Relaxed structures: Hg2InAlCl4

In Hg2InAlCl4, one In atom in 4 was replaced by Ga, Tl or Pb. All runs used one cell of 32 atoms, in which the atoms and the lattice relaxed.

Ga substituting for In in Hg2InAlCl4 (Cm), 1 in 4, relaxed in r2SCAN:
32
Lattice="-3.9382 -5.3584 7.2504 -3.7751 -7.0812 -5.6917 12.2592 0.1005 0.1411" pbc="T T T"
Hg -3.421 -7.031 -5.012
Hg 2.753 -7.003 -4.952
Hg -0.343 -6.926 -4.305
Hg 5.789 -6.779 -4.099
Cl 0.831 -2.635 -1.907
Al 2.982 -2.518 -1.896
Cl 6.934 -2.648 -1.829
Al 9.074 -2.45 -1.828
In -0.547 -5.49 -1.545
Ga 5.538 -5.494 -1.467
Cl -3.56 -6.585 -1.437
Cl 2.693 -6.588 -1.358
Al -4.001 -8.692 -1.162
Cl 0.029 -8.791 -1.098
Al 2.18 -8.68 -1.086
Cl 6.109 -8.729 -1.03
Cl 3.751 -3.2 -0.024
Cl 9.877 -3.099 0.046
Cl -3.222 -9.376 0.708
Cl 2.93 -9.372 0.792
Hg 5.719 -6.046 1.414
Hg -0.416 -6.153 1.5
Hg -3.511 -6.08 2.133
Hg 2.662 -6.048 2.221
Cl 0.597 -2.758 2.924
Cl 6.749 -2.756 2.994
Cl -0.143 -9.022 3.746
Cl 5.982 -8.923 3.804
In 2.447 -4.614 4.963
In 8.579 -4.583 5.036
Cl -0.498 -5.771 5.08
Cl 5.583 -5.702 5.148

Ga substituting for In in Hg2InAlCl4 (Cm), 1 in 4, relaxed in PBEsol:
32
Lattice="-3.8898 -5.3143 7.1182 -3.7299 -7.0039 -5.5744 11.9901 0.1727 0.1281" pbc="T T T"
Hg -3.358 -6.963 -4.887
Hg 2.676 -6.897 -4.835
Hg -0.343 -6.852 -4.232
Hg 5.644 -6.677 -4.033
Cl 0.749 -2.593 -1.87
Al 2.901 -2.467 -1.86
Cl 6.713 -2.56 -1.799
Al 8.855 -2.356 -1.8
In -0.573 -5.43 -1.509
Cl -3.552 -6.466 -1.409
Ga 5.383 -5.369 -1.442
Cl 2.581 -6.438 -1.335
Cl -0.076 -8.664 -1.073
Al -3.978 -8.58 -1.133
Al 2.076 -8.537 -1.062
Cl 5.862 -8.555 -1.012
Cl 3.677 -3.154 0.011
Cl 9.655 -3.005 0.078
Cl -3.195 -9.266 0.738
Cl 2.825 -9.228 0.82
Hg 5.576 -5.953 1.406
Hg -0.415 -6.09 1.496
Hg -3.445 -6.035 2.082
Hg 2.588 -5.965 2.164
Cl 0.579 -2.725 2.835
Cl 6.599 -2.69 2.895
Cl -0.169 -8.931 3.652
Cl 5.81 -8.785 3.696
In 2.353 -4.542 4.869
In 8.352 -4.475 4.936
Cl -0.542 -5.67 4.983
Cl 5.41 -5.56 5.043

Tl substituting for In in Hg2InAlCl4 (Cm), 1 in 4, relaxed in r2SCAN:
32
Lattice="-3.9815 -5.4077 7.3191 -3.8169 -7.1469 -5.7462 12.3455 0.1309 0.1381" pbc="T T T"
Hg -3.396 -7.096 -5.087
Hg 2.734 -7.025 -5.011
Hg -0.342 -6.965 -4.319
Hg 5.834 -6.958 -4.337
Cl 0.807 -2.62 -1.931
Al 2.958 -2.493 -1.921
Cl 6.988 -2.543 -1.864
Al 9.138 -2.433 -1.851
In -0.542 -5.548 -1.559
Tl 5.64 -5.471 -1.491
Cl -3.537 -6.709 -1.442
Cl 2.614 -6.646 -1.373
Al -4.028 -8.805 -1.169
Cl -0.011 -8.874 -1.109
Al 2.139 -8.744 -1.099
Cl 6.167 -8.794 -1.042
Cl 3.723 -3.173 -0.043
Cl 9.9 -3.123 0.023
Cl -3.262 -9.494 0.705
Cl 2.911 -9.43 0.774
Hg -0.416 -6.193 1.481
Hg 5.759 -6.161 1.649
Hg -3.488 -6.128 2.181
Hg 2.643 -6.06 2.24
Cl 0.599 -2.81 2.968
Cl 6.772 -2.746 3.038
Cl -0.215 -9.046 3.783
Cl 5.963 -8.995 3.859
In 2.44 -4.637 5.007
Cl -0.539 -5.802 5.125
In 8.626 -4.566 5.076
Cl 5.647 -5.744 5.195

Tl substituting for In in Hg2InAlCl4 (Cm), 1 in 4, relaxed in PBEsol:
32
Lattice="-3.925 -5.371 7.174 -3.7639 -7.0733 -5.6144 12.0813 0.185 0.1276" pbc="T T T"
Hg -3.338 -7.039 -4.947
Hg 2.674 -6.941 -4.877
Hg -0.342 -6.898 -4.237
Hg 5.703 -6.856 -4.25
Cl 0.723 -2.573 -1.89
Al 2.876 -2.439 -1.881
Cl 6.771 -2.467 -1.828
Al 8.922 -2.351 -1.816
In -0.563 -5.48 -1.519
Tl 5.486 -5.386 -1.455
Cl -3.496 -6.617 -1.405
Cl 2.512 -6.519 -1.342
Cl -0.102 -8.761 -1.077
Al -3.98 -8.719 -1.131
Al 2.049 -8.624 -1.068
Cl 5.95 -8.664 -1.013
Cl 3.641 -3.117 0
Cl 9.688 -3.04 0.06
Cl -3.212 -9.405 0.746
Cl 2.825 -9.308 0.807
Hg -0.414 -6.137 1.479
Hg 5.629 -6.074 1.63
Hg -3.427 -6.097 2.127
Hg 2.585 -6.001 2.183
Cl 0.596 -2.797 2.871
Cl 6.633 -2.699 2.936
Cl -0.24 -8.954 3.675
Cl 5.807 -8.875 3.746
In 2.36 -4.58 4.906
Cl -0.574 -5.704 5.019
In 8.412 -4.482 4.97
Cl 5.479 -5.618 5.084

Pb substituting for In in Hg2InAlCl4 (Cm), 1 in 4, relaxed in r2SCAN:
32
Lattice="-3.8663 -5.39 7.3857 -3.7 -7.1469 -5.8122 12.0832 0.0675 0.1433" pbc="T T T"
Hg -3.314 -7.136 -5.195
Hg 2.781 -7.134 -5.15
Hg -0.273 -6.919 -4.394
Hg 5.757 -6.888 -4.366
Cl 0.761 -2.61 -1.956
Cl 6.815 -2.761 -1.86
Al 8.973 -2.564 -1.859
Al 2.915 -2.532 -1.94
In -0.439 -5.534 -1.582
Cl -3.503 -6.614 -1.477
Pb 5.625 -5.61 -1.496
Cl 2.742 -6.684 -1.389
Al -3.962 -8.729 -1.201
Cl 0.017 -8.81 -1.14
Al 2.169 -8.772 -1.118
Cl 5.959 -8.677 -1.083
Cl 3.655 -3.255 -0.071
Cl 9.732 -3.245 0.017
Cl -3.224 -9.426 0.67
Cl 2.88 -9.475 0.767
Hg -0.348 -6.135 1.497
Hg 5.682 -6.092 1.611
Hg -3.408 -6.145 2.251
Hg 2.686 -6.134 2.359
Cl 0.52 -2.742 3.005
Cl 6.624 -2.795 3.076
Cl -0.168 -9.106 3.85
Cl 5.909 -9.1 3.914
In 8.445 -4.675 5.132
In 2.444 -4.627 5.05
Cl -0.447 -5.833 5.174
Cl 5.536 -5.848 5.252

Pb substituting for In in Hg2InAlCl4 (Cm), 1 in 4, relaxed in PBEsol:
32
Lattice="-3.8225 -5.3589 7.2379 -3.6598 -7.078 -5.6767 11.8394 0.1319 0.1316" pbc="T T T"
Hg -3.258 -7.095 -5.068
Hg 2.714 -7.046 -5.021
Hg -0.28 -6.851 -4.309
Hg 5.633 -6.782 -4.28
Cl 0.679 -2.579 -1.912
Al 2.833 -2.482 -1.898
Cl 6.613 -2.68 -1.824
Al 8.772 -2.471 -1.824
In -0.477 -5.481 -1.54
Pb 5.45 -5.5 -1.463
Cl 2.62 -6.555 -1.358
Cl -3.476 -6.524 -1.439
Al -3.924 -8.644 -1.163
Cl -0.078 -8.714 -1.105
Al 2.076 -8.655 -1.085
Cl 5.752 -8.541 -1.054
Cl 3.581 -3.208 -0.029
Cl 9.529 -3.154 0.054
Cl -3.183 -9.342 0.712
Cl 2.794 -9.35 0.803
Hg -0.353 -6.078 1.494
Hg 5.559 -6 1.595
Hg -3.349 -6.126 2.217
Hg 2.621 -6.07 2.307
Cl 0.521 -2.727 2.907
Cl 6.498 -2.739 2.968
Cl -0.198 -9.027 3.746
Cl 5.751 -8.978 3.798
In 2.349 -4.561 4.946
In 8.249 -4.567 5.021
Cl -0.499 -5.745 5.067
Cl 5.371 -5.717 5.138
